Hexagonal SrPt2Ag3 from first principles

This crystal was derived from SrPt2Au3 (P6/mmm) by replacing Au by Ag.

The DFT code relaxed the cell in r2SCAN, with the DFT code's soft PAW datasets, plane waves to 500 eV, Gaussian smearing of 0.1 eV. A copy was also relaxed with the hybrid HSE06.

Computing times, on virtual CPUs of a shared AMD EPYC server
Method | k-points | One run
r2SCAN | 8×8×8 | 31 s on 1 CPU
r2SCAN+SOC | 8×8×8 | 49 s on 2 CPUs
HSE06 | 7×7×7 | 33 s on 6 CPUs
One run is the wall time to compute the 6-atom cell from scratch, at fixed geometry with those k-points, plus any analysis of its bands, orbitals and charges, which differs between methods.

A machine-learned potential finds that this structure, once disturbed, distorts and gains at least 5 meV per atom. The plasma energy is the unscreened one, from the bands' slopes on the Fermi surface, which was sampled on a fine grid of its own, and not on the k-mesh. It is not the plasmon's energy, which is shifted by transitions between bands. Among metals that have been measured, Drude fits to optical data mostly come within 10% of such values for simple and noble metals. They are up to about 40% lower for transition metals and their compounds, and lower still for strongly correlated ones. The mean over directions is a root mean square. Spin-orbit coupling can matter with Pt: in tests on metals with 5d elements, it lowered the plasma energy by 5% typically and 17% at most. The product ρλ of resistivity and mean free path follows from the Fermi surface alone, which was sampled on a fine grid of its own, and not on the k-mesh. It assumes one mean free path λ for all electrons, and gives neither ρ nor λ by itself. The smaller it is, the less resistivity a thin film's or wire's surfaces add. As a guide to real films it is rough: among metals that have been measured, fits to resistivity against thickness match it for some, and are larger for most, at times tenfold. The mean over directions is a harmonic one, and can be far from the value in any one direction: here the values in the basal plane and along c differ by a factor of up to 1.9. Spin-orbit coupling can matter with Pt: in tests on W and Pt, it raised ρλ by 10 to 25%. HSE06 tends to make a metal's bands too wide and its moments too large, so a GGA is often nearer to measurement.

The crystal is hexagonal (P6/mmm). Its primitive cell in extended XYZ format, in Å:
6
Lattice="5.5502 0 0 -2.7751 4.8067 0 0 0 4.5377" pbc="T T T"
Sr 0 0 0
Pt 0 3.204 0
Pt 2.775 1.602 0
Ag 2.775 0 2.269
Ag 1.388 2.403 2.269
Ag -1.388 2.403 2.269

At 0 K, r2SCAN finds no imaginary vibration at the zone centre, though the machine-learned potential SevenNet-l3i5 finds it unstable, with imaginary vibration in a supercell of 48 atoms (down to 51i cm⁻¹).

Property | Method and value
Formation energy (eV/atom) | r2SCAN gives −0.326, HSE06 gives −0.327
Volume per atom (Å³) | r2SCAN gives 20.18, HSE06 gives 20.44
Drude plasma energy (mean over directions), in eV | r2SCAN gives 5.62
Resistivity times mean free path, ρλ (mean over directions), in 10⁻¹⁶ Ω m² | r2SCAN gives 14.6

It has no band gap in r2SCAN. It has none in HSE06 either.